Relaxed structures: ZnGeN2

In ZnGeN2, one Ge atom in 9 was replaced by Fe or Sb. All runs used one cell of 36 atoms, in which the atoms and the lattice relaxed.

ZnGeN2 (P3m1), relaxed in r2SCAN+rVV10:
{"group": "P3m1", "cell": {"a": 3.162, "c": 5.286}, "sites": [["Ge", "1c", "2/3", "1/3", 0.0227], ["N", "1a", 0, 0, 0.8863], ["N", "1c", "2/3", "1/3", 0.3581], ["Zn", "1a", 0, 0, 0.493]]}

Fe substituting for Ge in ZnGeN2 (P3m1), 1 in 9, spin-polarized, relaxed in r2SCAN:
{"group": "R3m", "cell": {"a": 9.506, "c": 15.868}, "sites": [["Fe", "3a", 0, 0, 0.7802], ["Ge", "3a", 0, 0, 0.118], ["Ge", "3a", 0, 0, 0.4522], ["Ge", "18c", 0.0004, 0.3361, 0.1179], ["N", "3a", 0, 0, 0.2308], ["N", "3a", 0, 0, 0.5651], ["N", "3a", 0, 0, 0.8955], ["N", "9b", 0.2155, 0.4309, 0.4059], ["N", "9b", 0.2219, 0.4438, 0.7407], ["N", "9b", 0.2222, 0.4444, 0.0745], ["N", "18c", 0.0002, 0.3331, 0.8976], ["Zn", "9b", 0.2206, 0.1103, 0.9414], ["Zn", "9b", 0.2216, 0.4431, 0.2769], ["Zn", "9b", 0.2222, 0.4443, 0.9424]]}

Fe substituting for Ge in ZnGeN2 (P3m1), 1 in 9, spin-polarized, relaxed in PBE:
{"group": "R3m", "cell": {"a": 9.619, "c": 16.035}, "sites": [["Fe", "3a", 0, 0, 0.7799], ["Ge", "3a", 0, 0, 0.1183], ["Ge", "3a", 0, 0, 0.4525], ["Ge", "18c", 0.0001, 0.3361, 0.1181], ["N", "3a", 0, 0, 0.2313], ["N", "3a", 0, 0, 0.5655], ["N", "3a", 0, 0, 0.8939], ["N", "9b", 0.2162, 0.4324, 0.4059], ["N", "9b", 0.2219, 0.4439, 0.7403], ["N", "9b", 0.2222, 0.4443, 0.0743], ["N", "18c", 0.0001, 0.3328, 0.8981], ["Zn", "9b", 0.2206, 0.1103, 0.9412], ["Zn", "9b", 0.2216, 0.4432, 0.2767], ["Zn", "9b", 0.2222, 0.4444, 0.9422]]}

Fe substituting for Ge in ZnGeN2 (P3m1), 1 in 9, spin-polarized, relaxed in r2SCAN+rVV10:
{"group": "R3m", "cell": {"a": 9.479, "c": 15.829}, "sites": [["Fe", "3a", 0, 0, 0.5535], ["Ge", "3a", 0, 0, 0.2153], ["Ge", "3a", 0, 0, 0.8813], ["Ge", "18c", 0.0026, 0.3336, 0.5488], ["N", "3a", 0, 0, 0.1024], ["N", "3a", 0, 0, 0.4381], ["N", "3a", 0, 0, 0.7683], ["N", "9b", 0.0977, 0.5489, 0.261], ["N", "9b", 0.1105, 0.5553, 0.9262], ["N", "9b", 0.111, 0.5555, 0.5923], ["N", "18c", 0.0005, 0.3336, 0.1023], ["Zn", "9b", 0.1099, 0.5549, 0.3897], ["Zn", "9b", 0.1103, 0.2206, 0.3917], ["Zn", "9b", 0.111, 0.5555, 0.7239]]}

Sb substituting for Ge in ZnGeN2 (P3m1), 1 in 9, spin-polarized, relaxed in r2SCAN:
{"group": "R3m", "cell": {"a": 9.641, "c": 15.882}, "sites": [["Ge", "3a", 0, 0, 0.1184], ["Ge", "3a", 0, 0, 0.4533], ["Ge", "18c", 0.0055, 0.3353, 0.1189], ["N", "3a", 0, 0, 0.2306], ["N", "3a", 0, 0, 0.5661], ["N", "3a", 0, 0, 0.902], ["N", "9b", 0.2079, 0.4159, 0.4044], ["N", "9b", 0.222, 0.444, 0.7407], ["N", "9b", 0.2221, 0.111, 0.4077], ["N", "18c", 0.0002, 0.3345, 0.5642], ["Sb", "3a", 0, 0, 0.7791], ["Zn", "9b", 0.2204, 0.4408, 0.2741], ["Zn", "9b", 0.2205, 0.441, 0.6091], ["Zn", "9b", 0.2216, 0.1108, 0.2746]]}

Sb substituting for Ge in ZnGeN2 (P3m1), 1 in 9, spin-polarized, relaxed in PBE (doubtful):
{"group": "R3m", "cell": {"a": 9.759, "c": 16.082}, "sites": [["Ge", "3a", 0, 0, 0.1199], ["Ge", "3a", 0, 0, 0.7851], ["Ge", "18c", 0.0045, 0.3342, 0.7856], ["N", "3a", 0, 0, 0.2326], ["N", "3a", 0, 0, 0.5724], ["N", "3a", 0, 0, 0.8973], ["N", "9b", 0.2126, 0.4252, 0.071], ["N", "9b", 0.2219, 0.1109, 0.0736], ["N", "9b", 0.222, 0.444, 0.4071], ["N", "18c", 0.0002, 0.3344, 0.2309], ["Sb", "3a", 0, 0, 0.4501], ["Zn", "9b", 0.2196, 0.4393, 0.2761], ["Zn", "9b", 0.2208, 0.4416, 0.9395], ["Zn", "9b", 0.2215, 0.1108, 0.9405]]}

Sb substituting for Ge in ZnGeN2 (P3m1), 1 in 9, spin-polarized, relaxed in r2SCAN+rVV10:
{"group": "R3m", "cell": {"a": 9.614, "c": 15.841}, "sites": [["Ge", "3a", 0, 0, 0.1198], ["Ge", "3a", 0, 0, 0.785], ["Ge", "18c", 0.0054, 0.3351, 0.7855], ["N", "3a", 0, 0, 0.2328], ["N", "3a", 0, 0, 0.5687], ["N", "3a", 0, 0, 0.8974], ["N", "9b", 0.2079, 0.4158, 0.0709], ["N", "9b", 0.222, 0.444, 0.4072], ["N", "9b", 0.222, 0.111, 0.0742], ["N", "18c", 0.0002, 0.3346, 0.2309], ["Sb", "3a", 0, 0, 0.4456], ["Zn", "9b", 0.2205, 0.4409, 0.9409], ["Zn", "9b", 0.2205, 0.441, 0.276], ["Zn", "9b", 0.2216, 0.1108, 0.9416]]}
